Computed properties of SbVC2 (P63mc)

The starting structure is that of SiC (P6_3mc), with Si replaced by equal parts of Sb and V in one ordered arrangement.

How was it computed?
The geometry is from PBE+D3(BJ) (VASP, 520 eV cutoff) under symmetry constraints. Single-point runs followed with the hybrid HSE06 (PySCF).

Computing times, on virtual CPUs of a shared server
Method | k-points | One run
PBE+D3(BJ) (VASP) | 10×10×2 | not given
r2SCAN (GPAW) | 10×10×2 | 8.6 min on 6 CPUs
HSE06 (PySCF) | 5×5×1 | not given
One run is the wall time to compute the 8-atom cell from scratch, at fixed geometry with those k-points, plus any analysis of its bands, orbitals and charges, which differs between methods.

A machine-learned potential finds that this structure, once disturbed, distorts and gains at least 40 meV per atom. The HSE06 k-mesh misses a band edge, which was reached by a step of 0.53 eV along the PBE+D3(BJ) bands. The formation energy's elemental references include diamond-cubic C.

Where are the atoms?
The crystal is hexagonal (P63mc). Its primitive cell in fractional coordinates:
a, b, c = 3.273, 3.273, 13.797 Å; α, β, γ = 90°, 90°, 120°
C 0.6667 0.3333 0.706
C 0.3333 0.6667 0.206
C 0 0 0.5359
C 0 0 0.0359
V 0 0 0.6774
V 0 0 0.1774
Sb 0.6667 0.3333 0.9568
Sb 0.3333 0.6667 0.4568

V has 4 C at 1.93 to 1.95 Å; Sb has 3 C at 2.18 Å.

What is known of its stability?
In PBE+D3(BJ) it is unstable against its elements.

What does the calculation predict?
Property | Method and value
Band gap (eV) | PBE+D3(BJ) gives 0.06, HSE06 gives 0.41
Formation energy (eV/atom) | PBE+D3(BJ) gives 0.781
Volume per atom (Å³) | PBE+D3(BJ) gives 16.00